Relaxed structures: YTi2Ga2Sb

In YTi2Ga2Sb at 2 GPa, every Ga atom was replaced by Si, Sn or Pb. Each began in the structure of YTi2Ga2Sb, and the atoms and the lattice relaxed at 2 GPa within its symmetry.

YTi2Si2Sb (P4mm), at 2 GPa, relaxed in PBE (GPAW):
{"group": "P4mm", "cell": {"a": 3.992, "c": 7.434}, "sites": [["Sb", "1a", 0, 0, 0.3148], ["Si", "1a", 0, 0, 0.7811], ["Si", "1b", 0.5, 0.5, 0.2498], ["Ti", "2c", 0, 0.5, 0.0054], ["Y", "1b", 0.5, 0.5, 0.6435]]}

YTi2Sn2Sb (P4mm), at 2 GPa, relaxed in PBE (GPAW):
{"group": "P4mm", "cell": {"a": 4.241, "c": 8.065}, "sites": [["Sb", "1a", 0, 0, 0.271], ["Sn", "1a", 0, 0, 0.7667], ["Sn", "1b", 0.5, 0.5, 0.2751], ["Ti", "2c", 0, 0.5, 0.0095], ["Y", "1b", 0.5, 0.5, 0.6683]]}

YTi2Pb2Sb (P4mm), at 2 GPa, relaxed in PBE (GPAW):
{"group": "P4mm", "cell": {"a": 4.3, "c": 8.276}, "sites": [["Pb", "1a", 0, 0, 0.7579], ["Pb", "1b", 0.5, 0.5, 0.2942], ["Sb", "1a", 0, 0, 0.2449], ["Ti", "2c", 0, 0.5, 0.0091], ["Y", "1b", 0.5, 0.5, 0.6848]]}
